Relaxed structures: NiFe

A uniaxial stress strained NiFe along [100]. Positive strain is tensile. The atoms and the rest of the lattice relaxed, so that the only stress is the imposed one.

NiFe (P4/mmm), spin-polarized, relaxed in optPBE-vdW (VASP):
{"group": "P4/mmm", "cell": {"a": 2.52, "c": 3.587}, "sites": [["Fe", "1a", 0, 0, 0], ["Ni", "1d", 0.5, 0.5, 0.5]]}

NiFe (P4/mmm), spin-polarized, relaxed in TPSS (VASP):
{"group": "P4/mmm", "cell": {"a": 2.488, "c": 3.54}, "sites": [["Fe", "1a", 0, 0, 0], ["Ni", "1d", 0.5, 0.5, 0.5]]}

NiFe (P4/mmm), -3% uniaxial strain along [100], spin-polarized, relaxed in r2SCAN (our DFT code):
{"group": "Pmmm", "cell": {"a": 2.441, "b": 2.514, "c": 3.585}, "sites": [["Fe", "1a", 0, 0, 0], ["Ni", "1h", 0.5, 0.5, 0.5]]}

NiFe (P4/mmm), -3% uniaxial strain along [100], spin-polarized, relaxed in PBEsol (our DFT code):
{"group": "Pmmm", "cell": {"a": 2.4, "b": 2.464, "c": 3.583}, "sites": [["Fe", "1a", 0, 0, 0], ["Ni", "1h", 0.5, 0.5, 0.5]]}

NiFe (P4/mmm), -3% uniaxial strain along [100], spin-polarized, relaxed in LDA (VASP):
{"group": "Pmmm", "cell": {"a": 2.348, "b": 2.414, "c": 3.577}, "sites": [["Fe", "1a", 0, 0, 0], ["Ni", "1h", 0.5, 0.5, 0.5]]}

NiFe (P4/mmm), -3% uniaxial strain along [100], spin-polarized, relaxed in optPBE-vdW (VASP):
{"group": "Pmmm", "cell": {"a": 2.445, "b": 2.515, "c": 3.643}, "sites": [["Fe", "1a", 0, 0, 0], ["Ni", "1h", 0.5, 0.5, 0.5]]}

NiFe (P4/mmm), -3% uniaxial strain along [100], spin-polarized, relaxed in TPSS (VASP):
{"group": "Pmmm", "cell": {"a": 2.414, "b": 2.48, "c": 3.599}, "sites": [["Fe", "1a", 0, 0, 0], ["Ni", "1h", 0.5, 0.5, 0.5]]}

NiFe (P4/mmm), -3% uniaxial strain along [100], spin-polarized, relaxed in HSE06 (our DFT code):
{"group": "Pmmm", "cell": {"a": 2.585, "b": 2.66, "c": 3.399}, "sites": [["Fe", "1a", 0, 0, 0], ["Ni", "1h", 0.5, 0.5, 0.5]]}

NiFe (P4/mmm), -1.5% uniaxial strain along [100], spin-polarized, relaxed in r2SCAN (our DFT code):
{"group": "Pmmm", "cell": {"a": 2.479, "b": 2.517, "c": 3.555}, "sites": [["Fe", "1a", 0, 0, 0], ["Ni", "1h", 0.5, 0.5, 0.5]]}

NiFe (P4/mmm), -1.5% uniaxial strain along [100], spin-polarized, relaxed in PBEsol (our DFT code):
{"group": "Pmmm", "cell": {"a": 2.437, "b": 2.469, "c": 3.554}, "sites": [["Fe", "1a", 0, 0, 0], ["Ni", "1h", 0.5, 0.5, 0.5]]}

NiFe (P4/mmm), -1.5% uniaxial strain along [100], spin-polarized, relaxed in LDA (VASP):
{"group": "Pmmm", "cell": {"a": 2.384, "b": 2.418, "c": 3.548}, "sites": [["Fe", "1a", 0, 0, 0], ["Ni", "1h", 0.5, 0.5, 0.5]]}

NiFe (P4/mmm), -1.5% uniaxial strain along [100], spin-polarized, relaxed in optPBE-vdW (VASP):
{"group": "Pmmm", "cell": {"a": 2.483, "b": 2.519, "c": 3.614}, "sites": [["Fe", "1a", 0, 0, 0], ["Ni", "1h", 0.5, 0.5, 0.5]]}

NiFe (P4/mmm), -1.5% uniaxial strain along [100], spin-polarized, relaxed in TPSS (VASP):
{"group": "Pmmm", "cell": {"a": 2.451, "b": 2.485, "c": 3.568}, "sites": [["Fe", "1a", 0, 0, 0], ["Ni", "1h", 0.5, 0.5, 0.5]]}

NiFe (P4/mmm), -1.5% uniaxial strain along [100], spin-polarized, relaxed in HSE06 (our DFT code):
{"group": "Pmmm", "cell": {"a": 2.625, "b": 2.663, "c": 3.375}, "sites": [["Fe", "1a", 0, 0, 0], ["Ni", "1h", 0.5, 0.5, 0.5]]}

NiFe (P4/mmm), +1.5% uniaxial strain along [100], spin-polarized, relaxed in r2SCAN (our DFT code):
{"group": "Pmmm", "cell": {"a": 2.514, "b": 2.554, "c": 3.501}, "sites": [["Fe", "1a", 0, 0, 0], ["Ni", "1h", 0.5, 0.5, 0.5]]}

NiFe (P4/mmm), +1.5% uniaxial strain along [100], spin-polarized, relaxed in optPBE-vdW (VASP):
{"group": "Pmmm", "cell": {"a": 2.521, "b": 2.558, "c": 3.559}, "sites": [["Fe", "1a", 0, 0, 0], ["Ni", "1h", 0.5, 0.5, 0.5]]}

NiFe (P4/mmm), +1.5% uniaxial strain along [100], spin-polarized, relaxed in TPSS (VASP):
{"group": "Pmmm", "cell": {"a": 2.49, "b": 2.526, "c": 3.512}, "sites": [["Fe", "1a", 0, 0, 0], ["Ni", "1h", 0.5, 0.5, 0.5]]}

NiFe (P4/mmm), +1.5% uniaxial strain along [100], spin-polarized, relaxed in HSE06 (our DFT code):
{"group": "Pmmm", "cell": {"a": 2.666, "b": 2.705, "c": 3.33}, "sites": [["Fe", "1a", 0, 0, 0], ["Ni", "1h", 0.5, 0.5, 0.5]]}

NiFe (P4/mmm), +3% uniaxial strain along [100], spin-polarized, relaxed in r2SCAN (our DFT code):
{"group": "Pmmm", "cell": {"a": 2.513, "b": 2.592, "c": 3.474}, "sites": [["Fe", "1a", 0, 0, 0], ["Ni", "1h", 0.5, 0.5, 0.5]]}

NiFe (P4/mmm), +3% uniaxial strain along [100], spin-polarized, relaxed in PBEsol (our DFT code):
{"group": "Pmmm", "cell": {"a": 2.479, "b": 2.548, "c": 3.468}, "sites": [["Fe", "1a", 0, 0, 0], ["Ni", "1h", 0.5, 0.5, 0.5]]}

NiFe (P4/mmm), +3% uniaxial strain along [100], spin-polarized, relaxed in LDA (VASP):
{"group": "Pmmm", "cell": {"a": 2.426, "b": 2.493, "c": 3.464}, "sites": [["Fe", "1a", 0, 0, 0], ["Ni", "1h", 0.5, 0.5, 0.5]]}

NiFe (P4/mmm), +3% uniaxial strain along [100], spin-polarized, relaxed in optPBE-vdW (VASP):
{"group": "Pmmm", "cell": {"a": 2.521, "b": 2.596, "c": 3.532}, "sites": [["Fe", "1a", 0, 0, 0], ["Ni", "1h", 0.5, 0.5, 0.5]]}

NiFe (P4/mmm), +3% uniaxial strain along [100], spin-polarized, relaxed in TPSS (VASP):
{"group": "Pmmm", "cell": {"a": 2.491, "b": 2.563, "c": 3.484}, "sites": [["Fe", "1a", 0, 0, 0], ["Ni", "1h", 0.5, 0.5, 0.5]]}

NiFe (P4/mmm), +3% uniaxial strain along [100], spin-polarized, relaxed in HSE06 (our DFT code):
{"group": "Pmmm", "cell": {"a": 2.672, "b": 2.745, "c": 3.301}, "sites": [["Fe", "1a", 0, 0, 0], ["Ni", "1h", 0.5, 0.5, 0.5]]}

NiFe (P4/mmm), +3% uniaxial strain along [100], other dimensions held, spin-polarized, relaxed in r2SCAN (our DFT code):
{"group": "Pmmm", "cell": {"a": 2.516, "b": 2.592, "c": 3.527}, "sites": [["Fe", "1a", 0, 0, 0], ["Ni", "1h", 0.5, 0.5, 0.5]]}

NiFe (P4/mmm), +3% uniaxial strain along [100], other dimensions held, spin-polarized, relaxed in PBEsol (our DFT code):
{"group": "Pmmm", "cell": {"a": 2.474, "b": 2.548, "c": 3.524}, "sites": [["Fe", "1a", 0, 0, 0], ["Ni", "1h", 0.5, 0.5, 0.5]]}

NiFe (P4/mmm), +3% uniaxial strain along [100], other dimensions held, spin-polarized, relaxed in LDA (VASP):
{"group": "Pmmm", "cell": {"a": 2.42, "b": 2.493, "c": 3.52}, "sites": [["Fe", "1a", 0, 0, 0], ["Ni", "1h", 0.5, 0.5, 0.5]]}

NiFe (P4/mmm), +3% uniaxial strain along [100], other dimensions held, spin-polarized, relaxed in optPBE-vdW (VASP):
{"group": "Pmmm", "cell": {"a": 2.52, "b": 2.596, "c": 3.586}, "sites": [["Fe", "1a", 0, 0, 0], ["Ni", "1h", 0.5, 0.5, 0.5]]}

NiFe (P4/mmm), +3% uniaxial strain along [100], other dimensions held, spin-polarized, relaxed in TPSS (VASP):
{"group": "Pmmm", "cell": {"a": 2.488, "b": 2.563, "c": 3.54}, "sites": [["Fe", "1a", 0, 0, 0], ["Ni", "1h", 0.5, 0.5, 0.5]]}

NiFe (P4/mmm), +3% uniaxial strain along [100], other dimensions held, spin-polarized, relaxed in HSE06 (our DFT code):
{"group": "Pmmm", "cell": {"a": 2.665, "b": 2.745, "c": 3.352}, "sites": [["Fe", "1a", 0, 0, 0], ["Ni", "1h", 0.5, 0.5, 0.5]]}
